Relaxed structures: Pt3Fe

In Pt3Fe, one Pt atom in 24 (site 1 of 2) was replaced by Mn, Cu or Au. All runs used one cell of 32 atoms, in which the atoms and the lattice relaxed.

Pt3Fe (P4/mmm), spin-polarized, relaxed in PBE:
{"group": "P4/mmm", "cell": {"a": 3.923, "c": 3.875}, "sites": [["Fe", "1a", 0, 0, 0], ["Pt", "1c", 0.5, 0.5, 0], ["Pt", "2e", 0, 0.5, 0.5]]}

Mn substituting for Pt (site 1 of 2) in Pt3Fe (P4/mmm), 1 in 24, spin-polarized, relaxed in PBE:
32
Lattice="0 7.8579 0 -7.8031 0 0 3.9016 3.9289 7.7556" pbc="T T T"
Fe -3.902 0.016 0.012
Pt -5.923 1.964 0.021
Pt -1.88 1.964 0.021
Fe -3.902 3.913 0.012
Pt -5.836 5.893 0.014
Pt -1.967 5.893 0.014
Pt -3.902 1.964 1.933
Pt -5.911 3.906 1.936
Pt -1.892 3.906 1.936
Pt -3.902 5.893 1.944
Pt 0 5.893 1.934
Pt -5.911 7.88 1.936
Pt -1.892 7.88 1.936
Mn 0 1.964 1.995
Pt -1.905 1.964 3.859
Pt 1.905 1.964 3.859
Fe -3.902 3.919 3.863
Fe 0 3.951 3.901
Pt -5.846 5.893 3.863
Pt -1.957 5.893 3.863
Fe 0 7.836 3.901
Fe -3.902 7.868 3.863
Pt -1.948 3.93 5.816
Pt 1.948 3.93 5.816
Pt -3.902 5.893 5.796
Pt 0 5.893 5.821
Pt -1.948 7.856 5.816
Pt 1.948 7.856 5.816
Pt -3.902 9.822 5.828
Pt 0 9.822 5.832
Fe -3.902 7.897 7.71
Fe -3.902 11.748 7.71

Cu substituting for Pt (site 1 of 2) in Pt3Fe (P4/mmm), 1 in 24, spin-polarized, relaxed in PBE:
{"group": "Immm", "cell": {"a": 7.803, "b": 7.85, "c": 15.479}, "sites": [["Cu", "2c", 0, 0, 0.5], ["Fe", "8l", 0, 0.2501, 0.3748], ["Fe", "8l", 0, 0.2508, 0.1244], ["Pt", "2a", 0, 0, 0], ["Pt", "2b", 0, 0.5, 0.5], ["Pt", "2d", 0, 0.5, 0], ["Pt", "4i", 0, 0, 0.2496], ["Pt", "4j", 0, 0.5, 0.2506], ["Pt", "8k", 0.25, 0.25, 0.25], ["Pt", "8m", 0.2454, 0, 0.3763], ["Pt", "8m", 0.2491, 0, 0.1243], ["Pt", "8n", 0.2442, 0.2471, 0.5]]}

Au substituting for Pt (site 1 of 2) in Pt3Fe (P4/mmm), 1 in 24, spin-polarized, relaxed in PBE:
{"group": "Immm", "cell": {"a": 7.855, "b": 7.868, "c": 15.52}, "sites": [["Au", "2d", 0, 0.5, 0], ["Fe", "8l", 0, 0.2464, 0.1265], ["Fe", "8l", 0, 0.2501, 0.3749], ["Pt", "2a", 0, 0, 0], ["Pt", "2b", 0, 0.5, 0.5], ["Pt", "2c", 0, 0, 0.5], ["Pt", "4i", 0, 0, 0.2488], ["Pt", "4j", 0, 0.5, 0.2492], ["Pt", "8k", 0.25, 0.25, 0.25], ["Pt", "8m", 0.247, 0, 0.3744], ["Pt", "8m", 0.2493, 0.5, 0.375], ["Pt", "8n", 0.2485, 0.2509, 0.5]]}
